Relaxed structures: MoPH

Films of MoPH with (11-20) faces were cut to different thicknesses. Each has the bulk's composition, and bare surfaces. Indices refer to the conventional cell of the ordered crystal (P-6m2). The in-plane lattice was held at the bulk's, and all atoms relaxed.

MoPH (P-6m2), relaxed in PBE (Quantum ESPRESSO):
{"group": "P-6m2", "cell": {"a": 3.037, "c": 8.47}, "sites": [["H", "2i", "2/3", "1/3", 0.3967], ["Mo", "1d", "1/3", "2/3", 0.5], ["Mo", "1e", "2/3", "1/3", 0], ["P", "2h", "1/3", "2/3", 0.2015]]}

The (11-20) surface of MoPH (P-6m2), 4.5 Å film, relaxed in PBE (Quantum ESPRESSO):
18
Lattice="8.4694 0 0 0 5.261 0 0 0 16.0303" pbc="T T F"
P 1.744 0.766 6.376
P 6.726 0.766 6.376
H 3.367 4.394 6.552
H 5.103 4.394 6.552
Mo 0 4.491 6.609
Mo 4.235 0.752 6.85
Mo 0 1.7 8.015
H 3.241 2.037 8.015
H 5.229 2.037 8.015
P 1.676 3.436 8.015
P 6.794 3.436 8.015
Mo 4.235 3.576 8.015
Mo 4.235 0.752 9.18
Mo 0 4.491 9.421
H 3.367 4.394 9.478
H 5.103 4.394 9.478
P 1.744 0.766 9.654
P 6.726 0.766 9.654

The (11-20) surface of MoPH (P-6m2), 6.1 Å film, relaxed in PBE (Quantum ESPRESSO):
24
Lattice="8.4694 0 0 0 5.261 0 0 0 17.5454" pbc="T T F"
P 1.763 0.635 6.401
P 6.706 0.635 6.401
Mo 0 4.352 6.651
H 3.252 2.318 6.921
H 5.217 2.318 6.921
H 3.266 4.45 6.862
H 5.204 4.45 6.862
Mo 4.235 0.712 7.024
Mo 0 1.644 7.996
P 1.696 3.345 8.036
P 6.773 3.345 8.036
Mo 4.235 3.363 8.012
P 1.696 0.714 9.51
Mo 4.235 0.732 9.534
P 6.773 0.714 9.51
Mo 0 4.275 9.549
Mo 4.235 3.343 10.521
H 3.252 4.949 10.624
H 5.217 4.949 10.624
H 3.266 1.819 10.683
H 5.204 1.819 10.683
Mo 0 1.722 10.894
P 1.763 3.265 11.144
P 6.706 3.265 11.144

The (11-20) surface of MoPH (P-6m2), 7.6 Å film, relaxed in PBE (Quantum ESPRESSO):
30
Lattice="8.4694 0 0 0 5.261 0 0 0 19.0605" pbc="T T F"
P 1.938 0.794 6.176
P 6.531 0.794 6.176
H 3.364 4.295 6.525
H 5.105 4.295 6.525
Mo 0 4.835 6.656
Mo 4.235 0.599 6.922
P 1.665 3.532 7.876
P 6.804 3.532 7.876
Mo 0 1.789 7.957
H 3.295 1.904 7.976
H 5.174 1.904 7.976
Mo 4.235 3.542 8.043
P 1.679 0.938 9.53
P 6.79 0.938 9.53
Mo 4.235 0.986 9.53
H 3.262 3.982 9.53
H 5.208 3.982 9.53
Mo 0 4.458 9.53
Mo 4.235 3.542 11.017
Mo 0 1.789 11.103
H 3.295 1.904 11.084
H 5.174 1.904 11.084
P 1.665 3.532 11.185
P 6.804 3.532 11.185
Mo 4.235 0.599 12.138
Mo 0 4.835 12.404
H 3.364 4.295 12.536
H 5.105 4.295 12.536
P 1.938 0.794 12.885
P 6.531 0.794 12.885

The (11-20) surface of MoPH (P-6m2), 9.1 Å film, relaxed in PBE (Quantum ESPRESSO):
36
Lattice="8.4694 0 0 0 5.261 0 0 0 20.5757" pbc="T T F"
P 1.957 0.717 6.114
P 6.512 0.717 6.114
H 3.357 4.245 6.603
H 5.113 4.245 6.603
Mo 0 4.784 6.634
Mo 4.235 0.563 6.909
Mo 0 1.749 7.912
P 1.671 3.49 7.872
P 6.799 3.49 7.872
H 3.29 1.85 8.013
H 5.179 1.85 8.013
Mo 4.235 3.519 8.115
P 1.663 0.965 9.533
Mo 4.235 0.959 9.476
P 6.806 0.965 9.533
Mo 0 4.443 9.487
H 3.343 4.401 9.516
H 5.126 4.401 9.516
P 1.663 3.595 11.042
P 6.806 3.595 11.042
Mo 0 1.812 11.088
H 3.343 1.77 11.06
H 5.126 1.77 11.06
Mo 4.235 3.589 11.1
Mo 4.235 0.888 12.461
H 3.29 4.48 12.563
H 5.179 4.48 12.563
P 1.671 0.859 12.703
P 6.799 0.859 12.703
Mo 0 4.38 12.664
Mo 4.235 3.193 13.666
Mo 0 2.154 13.941
H 3.357 1.614 13.973
H 5.113 1.614 13.973
P 1.957 3.348 14.461
P 6.512 3.348 14.461
